Relaxed structures: TaMoSSe3

One point defect at a time was put into TaMoSSe3: Se vacancy (site 2 of 3); Mo vacancy; Ta vacancy. The perfect cell has 24 atoms. Its lattice was held, and the atoms relaxed.

A neutral Se vacancy (site 2 of 3) in TaMoSSe3 (P3m1), 24-atom cell, relaxed in PBE+D3(BJ) (VASP):
{"group": "P3m1", "cell": {"a": 6.638, "c": 12.498}, "sites": [["Mo", "1c", "2/3", "1/3", 0.7581], ["Mo", "3d", 0.1644, 0.3289, 0.7566], ["S", "1a", 0, 0, 0.8737], ["S", "3d", 0.0074, 0.5037, 0.876], ["Se", "1c", "2/3", "1/3", 0.11], ["Se", "1c", "2/3", "1/3", 0.3862], ["Se", "3d", 0.1666, 0.3331, 0.1107], ["Se", "3d", 0.1669, 0.3337, 0.3859], ["Se", "3d", 0.5014, 0.0028, 0.6232], ["Ta", "1a", 0, 0, 0.2483], ["Ta", "3d", 0.5004, 0.0007, 0.2477]]}
